Relaxed structures: WTiO4

Films of WTiO4 with (100) faces were cut to different thicknesses. Each has the bulk's composition, and bare surfaces. Indices refer to the conventional cell of the ordered crystal (Imm2). The in-plane lattice was held at the bulk's, and all atoms relaxed.

WTiO4 (Imm2), spin-polarized, relaxed in PBE (VASP):
{"group": "Imm2", "cell": {"a": 3.988, "b": 6.227, "c": 8.848}, "sites": [["O", "2a", 0, 0, 0.4162], ["O", "2b", 0, 0.5, 0.0916], ["O", "4d", 0, 0.2521, 0.7468], ["Ti", "2b", 0, 0.5, 0.8635], ["W", "2a", 0, 0, 0.6351]]}

The (100) surface of WTiO4 (Imm2), 4.0 Å film, spin-polarized, relaxed in PBE (VASP):
12
Lattice="6.2298 0 0 0 8.8493 0 0 0 14.9938" pbc="T T F"
O 1.557 3.887 6.291
O 4.672 0.573 6.385
O 3.141 6.638 6.511
O 6.204 6.638 6.511
Ti 1.557 5.66 6.865
W 4.672 7.578 6.926
Ti 4.672 1.236 8.129
W 1.557 3.153 8.067
O 0.026 2.213 8.482
O 3.089 2.213 8.482
O 1.557 4.997 8.608
O 4.672 8.311 8.703

The (100) surface of WTiO4 (Imm2), 6.0 Å film, spin-polarized, relaxed in PBE (VASP):
18
Lattice="6.2298 0 0 0 8.8493 0 0 0 16.9876" pbc="T T F"
O 0.011 6.626 5.774
O 3.104 6.626 5.774
Ti 1.557 6.139 6.749
W 4.672 7.13 6.654
O 4.672 0.124 6.951
O 1.557 4.285 7.007
Ti 4.672 1.17 8.494
O 0.01 2.177 8.494
O 3.105 2.177 8.494
W 1.557 3.168 8.494
O 1.557 6.753 8.494
O 4.672 6.761 8.494
O 4.672 0.124 10.036
O 1.557 4.285 9.98
Ti 1.557 6.139 10.239
W 4.672 7.13 10.334
O 0.011 6.626 11.214
O 3.104 6.626 11.214
